Relaxed structures: PdSe6Br2

In PdSe6Br2, every Pd atom was replaced by Ni or Pt. Each began in the structure of PdSe6Br2, and the atoms and the lattice relaxed within its symmetry.

PdSe6Br2 (P-1), relaxed in r2SCAN+rVV10 (our DFT code):
{"group": "P-1", "cell": {"a": 4.368, "b": 7.591, "c": 8.022, "alpha": 66.28, "beta": 87.35, "gamma": 80.6}, "sites": [["Br", "2i", 0.4028, 0.8306, 0.8678], ["Pd", "1a", 0, 0, 0], ["Se", "2i", 0.0653, 0.5177, 0.7607], ["Se", "2i", 0.1555, 0.7299, 0.2861], ["Se", "2i", 0.1751, 0.214, 0.4879]]}

PdSe6Br2 (P-1), relaxed in optB88-vdW (VASP):
{"group": "P-1", "cell": {"a": 4.392, "b": 7.63, "c": 8.038, "alpha": 67.05, "beta": 89.36, "gamma": 79.0}, "sites": [["Br", "2i", 0.4045, 0.8206, 0.8726], ["Pd", "1a", 0, 0, 0], ["Se", "2i", 0.0728, 0.5209, 0.7652], ["Se", "2i", 0.1561, 0.7241, 0.2901], ["Se", "2i", 0.1818, 0.2049, 0.4916]]}

NiSe6Br2 (P-1), relaxed in rVV10 (our DFT code):
{"group": "P-1", "cell": {"a": 4.377, "b": 7.566, "c": 7.996, "alpha": 66.85, "beta": 87.89, "gamma": 79.11}, "sites": [["Br", "2i", 0.3964, 0.8304, 0.8802], ["Ni", "1a", 0, 0, 0], ["Se", "2i", 0.0668, 0.5249, 0.7644], ["Se", "2i", 0.1483, 0.7381, 0.2772], ["Se", "2i", 0.1935, 0.205, 0.4906]]}

PtSe6Br2 (P-1), relaxed in rVV10 (our DFT code):
{"group": "P-1", "cell": {"a": 4.452, "b": 7.679, "c": 8.093, "alpha": 67.05, "beta": 89.88, "gamma": 76.85}, "sites": [["Br", "2i", 0.3941, 0.8077, 0.8752], ["Pt", "1a", 0, 0, 0], ["Se", "2i", 0.0671, 0.5205, 0.764], ["Se", "2i", 0.1551, 0.7239, 0.2924], ["Se", "2i", 0.1895, 0.1984, 0.4941]]}

PtSe6Br2 (P-1), relaxed in optB88-vdW (VASP):
{"group": "P-1", "cell": {"a": 4.472, "b": 7.629, "c": 8.065, "alpha": 66.83, "beta": 89.23, "gamma": 77.25}, "sites": [["Br", "2i", 0.3903, 0.8099, 0.8746], ["Pt", "1a", 0, 0, 0], ["Se", "2i", 0.0647, 0.5195, 0.7632], ["Se", "2i", 0.1552, 0.7261, 0.2916], ["Se", "2i", 0.1887, 0.2, 0.4931]]}

NiSe6Br2 (P-1), held on the lattice of PdSe6Br2, relaxed in r2SCAN+rVV10 (our DFT code):
{"group": "P-1", "cell": {"a": 4.366, "b": 7.594, "c": 8.025, "alpha": 66.24, "beta": 87.28, "gamma": 80.67}, "sites": [["Br", "2i", 0.386, 0.8412, 0.8785], ["Ni", "1a", 0, 0, 0], ["Se", "2i", 0.0648, 0.521, 0.7574], ["Se", "2i", 0.144, 0.7415, 0.2737], ["Se", "2i", 0.1833, 0.2167, 0.4901]]}

NiSe6Br2 (P-1), held on the lattice of PdSe6Br2, relaxed in rVV10 (our DFT code):
{"group": "P-1", "cell": {"a": 4.379, "b": 7.676, "c": 8.062, "alpha": 112.68, "beta": 90.11, "gamma": 101.47}, "sites": [["Br", "2i", 0.3902, 0.1722, 0.8848], ["Ni", "1a", 0, 0, 0], ["Se", "2i", 0.0708, 0.4734, 0.7632], ["Se", "2i", 0.1449, 0.2655, 0.2774], ["Se", "2i", 0.1902, 0.7954, 0.4961]]}
